Relaxed structures: Cu3Sn

Shear strain was applied to Cu3Sn between [010] and [100]. The strain is the decrease of the right angle between them, in hundredths of a radian. Only the atoms relaxed in the strained cells.

Cu3Sn (Pmmn), relaxed in optB86b-vdW (VASP):
{"group": "Pmmn", "origin": 2, "cell": {"a": 4.295, "b": 5.5, "c": 4.838}, "sites": [["Cu", "2a", 0.25, 0.25, 0.2043], ["Cu", "4e", 0.25, 0.5035, 0.6538], ["Sn", "2b", 0.25, 0.75, 0.1547]]}

Cu3Sn (Pmmn), +1.5% shear strain between [010] and [100], relaxed in BEEF-vdW (VASP):
{"group": "P2/c", "cell": {"a": 4.375, "b": 4.906, "c": 7.045, "beta": 127.52}, "sites": [["Cu", "2e", 0, 0.2024, 0.75], ["Cu", "4g", 0.2527, 0.3457, 0.5032], ["Sn", "2f", 0.5, 0.1557, 0.25]]}

Cu3Sn (Pmmn), +3% shear strain between [010] and [100], relaxed in BEEF-vdW (VASP):
{"group": "P2/c", "cell": {"a": 4.376, "b": 4.906, "c": 6.994, "beta": 126.99}, "sites": [["Cu", "2e", 0, 0.202, 0.75], ["Cu", "4g", 0.2522, 0.3461, 0.5031], ["Sn", "2f", 0.5, 0.1554, 0.25]]}

Cu3Sn (Pmmn), +4.5% shear strain between [010] and [100], relaxed in BEEF-vdW (VASP):
{"group": "P2/c", "cell": {"a": 4.376, "b": 4.906, "c": 6.942, "beta": 126.45}, "sites": [["Cu", "2e", 0, 0.2013, 0.75], ["Cu", "4g", 0.2515, 0.3467, 0.503], ["Sn", "2f", 0.5, 0.1549, 0.25]]}

Cu3Sn (Pmmn), +4.5% shear strain between [010] and [100], relaxed in optB86b-vdW (VASP):
{"group": "P2/c", "cell": {"a": 4.296, "b": 4.838, "c": 6.826, "beta": 126.38}, "sites": [["Cu", "2e", 0, 0.2033, 0.75], ["Cu", "4g", 0.2521, 0.3472, 0.5034], ["Sn", "2f", 0.5, 0.1539, 0.25]]}

Cu3Sn (Pmmn), +4.5% shear strain between [010] and [100], relaxed in HSE06 (our DFT code):
{"group": "P2/c", "cell": {"a": 4.362, "b": 4.83, "c": 6.847, "beta": 126.95}, "sites": [["Cu", "2e", 0, 0.1899, 0.75], ["Cu", "4g", 0.249, 0.3442, 0.5012], ["Sn", "2f", 0.5, 0.1608, 0.25]]}
